Tetragonal Ba4RhAu from first principles

Ba4RhAu was built from Sr2Rh (Fm-3m) by making a 1 + 1 superlattice of Rh and Au (110) planes, then replacing Sr by Ba.

We optimised the atoms and lattice with plane-wave r2SCAN in VASP, keeping the symmetry. For comparison we relaxed it with PBEsol (Quantum ESPRESSO) and the machine-learned potential PET-OMat-S.

Computing times, on virtual CPUs of a shared AMD EPYC server
Method | k-points | One run
r2SCAN (VASP) | 8×8×5 | not given
r2SCAN (GPAW) | 8×8×5 | 4.1 min on 8 CPUs
PBEsol (Quantum ESPRESSO) | 8×8×5 | not given
r2SCAN-L (VASP) | 8×8×5 | not given
PET-OMat-S | n/a | under 1 s on 1 CPU
PBEsol+DMFT (w2dynamics) | 6×6×4 | not given
One run is the wall time to compute the 6-atom cell from scratch, at fixed geometry with those k-points, plus any analysis of its bands, orbitals and charges, which differs between methods. DMFT's k-points and times are for primitive cells, which can have fewer atoms, and one run covers its bands and all the iterations of its loop.

A machine-learned potential finds that this structure, once disturbed, distorts and gains at least 32 meV per atom. The density of states is a broadened average over interpolated bands, and can be 20% or more from the value at the Fermi level itself.

The crystal is tetragonal (P4/mmm). Its primitive cell in extended XYZ format, in Å:
6
Lattice="-5.4538 0 0 0 0 -5.4538 0 -7.7878 0" pbc="T T T"
Ba -2.727 -5.737 0
Ba 0 -2.051 -2.727
Ba -2.727 -2.051 0
Ba 0 -5.737 -2.727
Au 0 0 0
Rh -2.727 -3.894 -2.727

Method | Formation energy (eV/atom) | Volume per atom (Å³) | Density of states within 0.4 eV of E_F (states/eV per atom)
r2SCAN | −0.390 | 38.61 | 0.65
PBEsol | −0.294 | 36.83 | 0.67
PET-OMat-S | −0.308 | 40.38 | n/a

It has no band gap in r2SCAN. Dynamical mean-field theory (PBEsol+DMFT in w2dynamics; U = 4.5 eV and J = 0.67 eV on Rh d) describes the paramagnet at 600 K. Such results depend on U and J. The paramagnet is a Fermi liquid. It has a mass enhancement of 1.0 and no large unscreened d moment.

At 0 K, PET-OMat-S finds almost no stiffness against one strain.